CH6F6N3Sb (R-3m)

This crystal was built from CH6F6N3P (R-3m) by replacing P by Sb.

We optimised the atoms and lattice with plane-wave HSE06+D3 in VASP, keeping the symmetry. We then ran the hybrid HISS (our DFT code) on the result. For comparison we relaxed it with r2SCAN+D3(BJ) (our DFT code) and r2SCAN+D4 (our DFT code).

Computing times, on virtual CPUs of a shared AMD EPYC server
Method | k-points | One run
HSE06+D3 (VASP) | 2×2×2 | not given
r2SCAN+D3(BJ) (our DFT code) | 5×5×5 | 97 s on 1 CPU
r2SCAN+D4 (our DFT code) | 5×5×5 | 54 s on 1 CPU
HISS (our DFT code) | 3×3×3 | 55 s on 2 CPUs
HSE06+BSE (VASP) | 3×3×3 | not given
One run is the wall time to compute the 34-atom cell from scratch, at fixed geometry with those k-points, plus any analysis of its bands, orbitals and charges, which differs between methods. Semilocal runs correct the energies, forces and stresses of HSE06+D3 (VASP) for a coarse k-mesh, and a single run's time leaves them out. The time of a method with +BSE in its name includes its semilocal bands and screening, but not the run whose gap it borrows.

Spin-orbit coupling is left out of the properties listed below, though the crystal holds Sb. The formation energy's elemental references include diamond-cubic C. HSE06+D3 (VASP): In tests on layered crystals, this functional mostly had a layer's own lattice within 1%, but put the layers 2 to 3% too far apart. HISS is a doubly range-separated hybrid on PBE, with exact exchange only at middle range. The HSE06+D3 k-mesh is coarse, which can put its gap about 0.05 eV off.

Trigonal, R-3m (No. 166, hexagonal axes), with a = 8.587 Å, c = 16.487 Å
H 36i (0.2470, 0.0226, 0.2467)
C 6c (0, 0, 0.2463)
N 18h (0.1783, 0.0892, 0.2462)
F 18h (0.1042, 0.2083, 0.0663), 18h (0.1042, 0.2084, 0.4337)
Sb 3a (0, 0, 0), 3b (0, 0, 1/2)

Sb has 6 F at 1.90 Å; C has 3 N at 1.33 Å.

At 0 K, rVV10 in our DFT code finds no imaginary vibration at the zone centre.

Property | HSE06+D3 | r2SCAN+D3(BJ) | r2SCAN+D4 | HISS
Band gap (eV) | 4.66 | 3.60 | 3.61 | 5.68
Formation energy (eV/atom) | n/a | −1.354 | −1.354 | n/a
Volume per atom (Å³) | 10.32 | 9.90 | 9.96 | n/a
Harmonic-mean electron mass (m_e) | n/a | 0.953 | 0.956 | n/a

In HSE06+D3 the gap is indirect; the valence edge is mainly N p; the conduction edge is mainly Sb s and F p. rVV10 in our DFT code disagrees on the band gap, giving 2.16 eV. Excitons were added by the Bethe-Salpeter equation (HSE06+BSE, in VASP), on r2SCAN bands moved rigidly to the gap of HSE06+D3. In tests, such excitons' binding energies lay 10 to 90% above those of published calculations. The ions are held still. In a polar crystal their screening weakens the real binding, at times severalfold if it is well under 1 eV. The equation's k-mesh and limited bands can put its refractive index 5% off, or 10% near the absorption edge. HSE06's gap is often 1 to 3 eV too narrow in a wide-gap crystal, and about 1 eV in a thin film, which puts the excitons too low by as much, and an index up to 15% too high. In HSE06+BSE, the lowest direct exciton's binding energy is 1.33 eV and the mean refractive index at 589 nm is 1.57. The binding energy counts from the smallest direct gap, and that exciton is dark or weak.